Relaxed structures: Ru4Ge3Si

One point defect at a time was put into Ru4Ge3Si: Ge-on-Si antisite; Ru-on-Si antisite. The perfect cell has 32 atoms. Its lattice was held, and the atoms relaxed.

A neutral Ge-on-Si antisite in Ru4Ge3Si (R3), 32-atom cell, relaxed in r2SCAN (VASP):
{"group": "R3", "cell": {"a": 13.697, "c": 8.277}, "sites": [["Ge", "3a", 0, 0, 0.9137], ["Ge", "9b", 0.0536, 0.6946, 0.6952], ["Ge", "9b", 0.0536, 0.1949, 0.6943], ["Ge", "9b", 0.1387, 0.0253, 0.3636], ["Ge", "9b", 0.141, 0.4454, 0.6976], ["Ru", "3a", 0, 0, 0.6178], ["Ru", "9b", 0.0006, 0.4998, 0.6257], ["Ru", "9b", 0.0026, 0.8753, 0.1274], ["Ru", "9b", 0.0027, 0.3777, 0.1242], ["Ru", "9b", 0.0409, 0.8294, 0.4568], ["Ru", "9b", 0.1689, 0.7103, 0.456], ["Si", "9b", 0.0002, 0.5004, 0.9153]]}

A neutral Ge-on-Si antisite in Ru4Ge3Si (R3), 32-atom cell, relaxed in PBEsol (GPAW):
{"group": "R3", "cell": {"a": 13.622, "c": 8.243}, "sites": [["Ge", "3a", 0, 0, 0.913], ["Ge", "9b", 0.0534, 0.695, 0.6955], ["Ge", "9b", 0.0535, 0.1953, 0.6949], ["Ge", "9b", 0.1383, 0.0246, 0.3637], ["Ge", "9b", 0.1416, 0.4458, 0.6976], ["Ru", "3a", 0, 0, 0.6162], ["Ru", "9b", 0.0006, 0.4998, 0.6229], ["Ru", "9b", 0.0043, 0.8761, 0.1282], ["Ru", "9b", 0.0043, 0.3783, 0.1251], ["Ru", "9b", 0.0399, 0.828, 0.4579], ["Ru", "9b", 0.1704, 0.7111, 0.457], ["Si", "9b", 0.0002, 0.5003, 0.914]]}

A neutral Ru-on-Si antisite in Ru4Ge3Si (R3), 32-atom cell, relaxed in r2SCAN (VASP):
{"group": "R3", "cell": {"a": 13.697, "c": 8.277}, "sites": [["Ge", "9b", 0.0522, 0.6954, 0.7017], ["Ge", "9b", 0.0527, 0.192, 0.6975], ["Ge", "9b", 0.1402, 0.025, 0.3648], ["Ge", "9b", 0.1428, 0.4487, 0.6941], ["Ru", "3a", 0, 0, 0.5886], ["Ru", "3a", 0, 0, 0.8888], ["Ru", "9b", 0.0001, 0.5008, 0.6279], ["Ru", "9b", 0.0018, 0.3753, 0.1225], ["Ru", "9b", 0.004, 0.8806, 0.1263], ["Ru", "9b", 0.0424, 0.8264, 0.4573], ["Ru", "9b", 0.173, 0.7109, 0.4648], ["Si", "9b", 0.1665, 0.8315, 0.2506]]}

A neutral Ru-on-Si antisite in Ru4Ge3Si (R3), 32-atom cell, relaxed in PBEsol (GPAW):
{"group": "R3", "cell": {"a": 13.622, "c": 8.243}, "sites": [["Ge", "9b", 0.0524, 0.1927, 0.6973], ["Ge", "9b", 0.0524, 0.6959, 0.7015], ["Ge", "9b", 0.1398, 0.0245, 0.3648], ["Ge", "9b", 0.1431, 0.4485, 0.695], ["Ru", "3a", 0, 0, 0.5898], ["Ru", "3a", 0, 0, 0.8905], ["Ru", "9b", 0, 0.5007, 0.6247], ["Ru", "9b", 0.0036, 0.3762, 0.124], ["Ru", "9b", 0.0058, 0.8819, 0.1267], ["Ru", "9b", 0.0414, 0.8249, 0.4583], ["Ru", "9b", 0.1749, 0.7114, 0.4651], ["Si", "9b", 0.1666, 0.8315, 0.2491]]}
